Relaxed structures: MgSc

In MgSc, every Sc atom was replaced by La, Gd or Lu. Each began in the structure of MgSc, and the atoms and the lattice relaxed within its symmetry.

MgSc (Pm-3m), relaxed in WC (Quantum ESPRESSO):
{"group": "Pm-3m", "cell": {"a": 3.572}, "sites": [["Mg", "1b", 0.5, 0.5, 0.5], ["Sc", "1a", 0, 0, 0]]}

MgGd (Pm-3m), held on the lattice of MgSc, spin-polarized, relaxed in PBEsol (VASP):
{"group": "Pm-3m", "cell": {"a": 3.563}, "sites": [["Gd", "1a", 0, 0, 0], ["Mg", "1b", 0.5, 0.5, 0.5]]}
